Relaxed structures: PtAl8

One point defect at a time was put into PtAl8: Al vacancy (next to 11 Al and 1 Pt); He interstitial. The perfect cell has 27 atoms. Its lattice was held, and the atoms relaxed.

PtAl8 (I4/mmm), relaxed in r2SCAN:
{"group": "I4/mmm", "cell": {"a": 8.4, "c": 3.95}, "sites": [["Al", "8h", 0.1623, 0.1623, 0.5], ["Al", "8i", 0, 0.3298, 0], ["Pt", "2a", 0, 0, 0]]}

PtAl8 (I4/mmm), relaxed in PBEsol:
{"group": "I4/mmm", "cell": {"a": 8.414, "c": 3.963}, "sites": [["Al", "8h", 0.1619, 0.1619, 0.5], ["Al", "8i", 0, 0.3292, 0], ["Pt", "2a", 0, 0, 0]]}

A neutral Al vacancy (next to 11 Al and 1 Pt) in PtAl8 (I4/mmm), 27-atom cell, relaxed in r2SCAN:
{"group": "Imm2", "cell": {"a": 8.4, "b": 11.851, "c": 8.4}, "sites": [["Al", "2a", 0, 0, 0.3341], ["Al", "4c", 0.1628, 0.5, 0.8389], ["Al", "4c", 0.163, 0.5, 0.1615], ["Al", "4c", 0.1677, 0.5, 0.5057], ["Al", "4d", 0, 0.3298, 0.6729], ["Al", "4d", 0, 0.3348, 0.3301], ["Al", "8e", 0.1592, 0.1563, 0.8338], ["Al", "8e", 0.1629, 0.168, 0.1619], ["Al", "8e", 0.1723, 0.1677, 0.4982], ["Pt", "2a", 0, 0, 0.0119], ["Pt", "4d", 0, 0.3319, 0.9946]]}

A neutral Al vacancy (next to 11 Al and 1 Pt) in PtAl8 (I4/mmm), 27-atom cell, relaxed in PBEsol:
{"group": "Imm2", "cell": {"a": 8.414, "b": 11.89, "c": 8.414}, "sites": [["Al", "2a", 0, 0, 0.3357], ["Al", "4c", 0.1619, 0.5, 0.8391], ["Al", "4c", 0.1627, 0.5, 0.1607], ["Al", "4c", 0.1675, 0.5, 0.5066], ["Al", "4d", 0, 0.3293, 0.6741], ["Al", "4d", 0, 0.3348, 0.3295], ["Al", "8e", 0.1582, 0.1547, 0.8333], ["Al", "8e", 0.1626, 0.1681, 0.1613], ["Al", "8e", 0.173, 0.1677, 0.4979], ["Pt", "2a", 0, 0, 0.0135], ["Pt", "4d", 0, 0.3313, 0.9949]]}

A neutral He interstitial in PtAl8 (I4/mmm), 27-atom cell, relaxed in r2SCAN:
{"group": "Imm2", "cell": {"a": 8.4, "b": 11.851, "c": 8.4}, "sites": [["Al", "2b", 0, 0.5, 0.3312], ["Al", "2b", 0, 0.5, 0.6745], ["Al", "4c", 0.1608, 0, 0.8389], ["Al", "4c", 0.1637, 0, 0.1617], ["Al", "4c", 0.2012, 0, 0.4809], ["Al", "4d", 0, 0.1652, 0.3395], ["Al", "4d", 0, 0.1763, 0.6775], ["Al", "8e", 0.1602, 0.3284, 0.84], ["Al", "8e", 0.165, 0.3336, 0.1667], ["Al", "8e", 0.1708, 0.3355, 0.5008], ["He", "2a", 0, 0, 0.5881], ["Pt", "2b", 0, 0.5, 0.0011], ["Pt", "4d", 0, 0.1674, 0.0215]]}

A neutral He interstitial in PtAl8 (I4/mmm), 27-atom cell, relaxed in PBEsol:
{"group": "Imm2", "cell": {"a": 8.414, "b": 11.89, "c": 8.414}, "sites": [["Al", "2b", 0, 0.5, 0.3304], ["Al", "2b", 0, 0.5, 0.675], ["Al", "4c", 0.16, 0, 0.8387], ["Al", "4c", 0.1635, 0, 0.1597], ["Al", "4c", 0.2011, 0, 0.4775], ["Al", "4d", 0, 0.1647, 0.3398], ["Al", "4d", 0, 0.1759, 0.6774], ["Al", "8e", 0.1594, 0.3277, 0.8406], ["Al", "8e", 0.1648, 0.3342, 0.1664], ["Al", "8e", 0.1714, 0.3356, 0.5007], ["He", "2a", 0, 0, 0.5924], ["Pt", "2b", 0, 0.5, 0.0011], ["Pt", "4d", 0, 0.1683, 0.0244]]}
